Relaxed structures: KTaO2S

Hydrostatic pressure was applied to KTaO2S. The atoms and the lattice relaxed at each pressure.

KTaO2S (P4/mmm), unstable to distortion according to a learned potential, relaxed in PBE (ABINIT):
{"group": "P4/mmm", "cell": {"a": 4.039, "c": 4.953}, "sites": [["K", "1d", 0.5, 0.5, 0.5], ["O", "2f", 0, 0.5, 0], ["S", "1b", 0, 0, 0.5], ["Ta", "1a", 0, 0, 0]]}

KTaO2S (P4/mmm), at 5 GPa, relaxed in PBE (ABINIT):
{"group": "P4/mmm", "cell": {"a": 4.001, "c": 4.874}, "sites": [["K", "1d", 0.5, 0.5, 0.5], ["O", "2f", 0, 0.5, 0], ["S", "1b", 0, 0, 0.5], ["Ta", "1a", 0, 0, 0]]}

KTaO2S (P4/mmm), at 10 GPa, relaxed in PBE (ABINIT):
{"group": "P4/mmm", "cell": {"a": 3.968, "c": 4.81}, "sites": [["K", "1d", 0.5, 0.5, 0.5], ["O", "2f", 0, 0.5, 0], ["S", "1b", 0, 0, 0.5], ["Ta", "1a", 0, 0, 0]]}

KTaO2S (P4/mmm), at 15 GPa, relaxed in PBE (ABINIT):
{"group": "P4/mmm", "cell": {"a": 3.938, "c": 4.754}, "sites": [["K", "1d", 0.5, 0.5, 0.5], ["O", "2f", 0, 0.5, 0], ["S", "1b", 0, 0, 0.5], ["Ta", "1a", 0, 0, 0]]}

KTaO2S (P4/mmm), at 20 GPa, relaxed in PBE (ABINIT):
{"group": "P4/mmm", "cell": {"a": 3.911, "c": 4.706}, "sites": [["K", "1d", 0.5, 0.5, 0.5], ["O", "2f", 0, 0.5, 0], ["S", "1b", 0, 0, 0.5], ["Ta", "1a", 0, 0, 0]]}
